Crystal record: Co3Ni5B4 (Amm2)

The starting structure is that of Ni2B (I4/mcm), with 3/8 of the Ni replaced by Co in one ordered arrangement.

We optimised the atoms and lattice with plane-wave PBE in Quantum ESPRESSO, keeping the symmetry. We then ran PBEsol (VASP) on the result. For comparison we relaxed it with the machine-learned potential PET-OMat-S.

Computing times, on virtual CPUs of a shared server
Method | k-points | One run
PBE (Quantum ESPRESSO) | 8×7×7 | 5.4 min on 16 CPUs
PBEsol (VASP) | 8×7×7 | not given
PET-OMat-S | n/a | under 1 s on 1 CPU
One run is the wall time to compute the 12-atom cell from scratch, at fixed geometry with those k-points, plus any analysis of its bands, orbitals and charges, which differs between methods.

The density of states is a broadened average over interpolated bands, and can be 20% or more from the value at the Fermi level itself. The spins were started parallel, and another order may lie lower. The k-mesh alone can make changes of about 3% in the density of states, so its trend here is hardly resolved.

data_Co3Ni5B4
_symmetry_space_group_name_H-M 'Amm2'
_symmetry_Int_Tables_number 38
_cell_length_a 4.235
_cell_length_b 7.029
_cell_length_c 7.038
_cell_angle_alpha 90
_cell_angle_beta 90
_cell_angle_gamma 90
loop_
_atom_site_label
_atom_site_fract_x
_atom_site_fract_y
_atom_site_fract_z
B1 0.2674 0.2515 0.2507
Co1 0.5 0 0.8304
Co2 0.5 0.3363 0.0005
Ni1 0 0 0.6712
Ni2 0 0.1715 0.0003
Ni3 0 0 0.3296
Ni4 0.5 0 0.1644

Property | Method and value
Formation energy (eV/atom) | PBE gives −0.234, PET-OMat-S gives −0.259
Spin moment per atom (μB) | PBE gives 0.21, PBEsol gives 0.15
Volume per atom (Å³) | PBE gives 8.73, PET-OMat-S gives 8.68
Bulk modulus (GPa) | PET-OMat-S gives 257
Density of states within 0.4 eV of E_F (states/eV per atom) | PBE gives 0.89, PBEsol gives 0.92

It has no band gap in PBE, and the states at the Fermi level are mainly Co d and Ni d. In VASP, PBE converged to another spin state.

At 0 K, PET-OMat-S finds no imaginary vibration at the zone centre.